Relaxed structures: W2MoO9

In W2MoO9, every W atom was replaced by Se or Te. Each began in the structure of W2MoO9, and the atoms and the lattice relaxed within its symmetry.

Se2MoO9 (Cmmm), unstable to distortion according to a learned potential, relaxed in PBEsol (VASP):
{"group": "Cmmm", "cell": {"a": 6.906, "b": 12.339, "c": 3.689}, "sites": [["Mo", "2b", 0, 0.5, 0], ["O", "2c", 0, 0.5, 0.5], ["O", "4f", 0.25, 0.25, 0.5], ["O", "4i", 0, 0.198, 0], ["O", "8p", 0.1935, 0.3917, 0], ["Se", "4e", 0.25, 0.25, 0]]}

Se2MoO9 (Cmmm), unstable to distortion according to a learned potential, relaxed in PBE (SIESTA):
{"group": "Cmmm", "cell": {"a": 7.23, "b": 12.759, "c": 3.831}, "sites": [["Mo", "2b", 0, 0.5, 0], ["O", "2c", 0, 0.5, 0.5], ["O", "4f", 0.25, 0.25, 0.5], ["O", "4i", 0, 0.1928, 0], ["O", "8p", 0.189, 0.396, 0], ["Se", "4e", 0.25, 0.25, 0]]}

Te2MoO9 (Cmmm), unstable to distortion according to a learned potential, relaxed in PBEsol (VASP):
{"group": "Cmmm", "cell": {"a": 7.257, "b": 12.73, "c": 3.795}, "sites": [["Mo", "2b", 0, 0.5, 0], ["O", "2c", 0, 0.5, 0.5], ["O", "4f", 0.25, 0.25, 0.5], ["O", "4i", 0, 0.198, 0], ["O", "8p", 0.1844, 0.3952, 0], ["Te", "4e", 0.25, 0.25, 0]]}

Te2MoO9 (Cmmm), held on the lattice of W2MoO9, relaxed in PBEsol (VASP):
{"group": "Cmmm", "cell": {"a": 7.407, "b": 12.797, "c": 3.803}, "sites": [["Mo", "2b", 0, 0.5, 0], ["O", "2c", 0, 0.5, 0.5], ["O", "4f", 0.25, 0.25, 0.5], ["O", "4i", 0, 0.1999, 0], ["O", "8p", 0.182, 0.395, 0], ["Te", "4e", 0.25, 0.25, 0]]}
